Relaxed structures: GeBi2Sb2Se7

In GeBi2Sb2Se7, one Sb atom in 6 (site 2 of 2) was replaced by Ti or Pb. All runs used one cell of 36 atoms, in which the atoms and the lattice relaxed.

GeBi2Sb2Se7 (P3m1), relaxed in rVV10:
{"group": "P3m1", "cell": {"a": 4.16, "c": 22.591}, "sites": [["Bi", "1c", "2/3", "1/3", 0.0835], ["Bi", "1c", "2/3", "1/3", 0.343], ["Ge", "1a", 0, 0, 0.5035], ["Sb", "1b", "1/3", "2/3", 0.6596], ["Sb", "1b", "1/3", "2/3", 0.9112], ["Se", "1a", 0, 0, 0.2714], ["Se", "1a", 0, 0, 0.7279], ["Se", "1a", 0, 0, 0.9952], ["Se", "1b", "1/3", "2/3", 0.1554], ["Se", "1b", "1/3", "2/3", 0.4321], ["Se", "1c", "2/3", "1/3", 0.5745], ["Se", "1c", "2/3", "1/3", 0.8427]]}

Ti substituting for Sb (site 2 of 2) in GeBi2Sb2Se7 (P3m1), 1 in 6, spin-polarized, relaxed in rVV10:
{"group": "P31m", "cell": {"a": 7.177, "c": 22.467}, "sites": [["Bi", "3c", 0, 0.6659, 0.9194], ["Bi", "3c", 0, 0.6662, 0.6573], ["Ge", "3c", 0, 0.3323, 0.4957], ["Sb", "1a", 0, 0, 0.3385], ["Sb", "2b", "1/3", "2/3", 0.0916], ["Sb", "2b", "1/3", "2/3", 0.3386], ["Se", "1a", 0, 0, 0.5682], ["Se", "1a", 0, 0, 0.8482], ["Se", "2b", "1/3", "2/3", 0.5685], ["Se", "2b", "1/3", "2/3", 0.8473], ["Se", "3c", 0, 0.3109, 0.011], ["Se", "3c", 0, 0.3331, 0.7299], ["Se", "3c", 0, 0.3353, 0.2701], ["Se", "3c", 0, 0.6682, 0.4248], ["Se", "3c", 0, 0.6988, 0.1494], ["Ti", "1a", 0, 0, 0.0802]]}

Pb substituting for Sb (site 2 of 2) in GeBi2Sb2Se7 (P3m1), 1 in 6, relaxed in rVV10:
{"group": "P31m", "cell": {"a": 7.21, "c": 22.563}, "sites": [["Bi", "3c", 0, 0.6672, 0.9156], ["Bi", "3c", 0, 0.6682, 0.6582], ["Ge", "3c", 0, 0.3362, 0.497], ["Pb", "1a", 0, 0, 0.0881], ["Sb", "1a", 0, 0, 0.3396], ["Sb", "2b", "1/3", "2/3", 0.0907], ["Sb", "2b", "1/3", "2/3", 0.3407], ["Se", "1a", 0, 0, 0.5689], ["Se", "1a", 0, 0, 0.8427], ["Se", "2b", "1/3", "2/3", 0.5677], ["Se", "2b", "1/3", "2/3", 0.8429], ["Se", "3c", 0, 0.3273, 0.2721], ["Se", "3c", 0, 0.3333, 0.7296], ["Se", "3c", 0, 0.3361, 0.0011], ["Se", "3c", 0, 0.6409, 0.1592], ["Se", "3c", 0, 0.6619, 0.426]]}
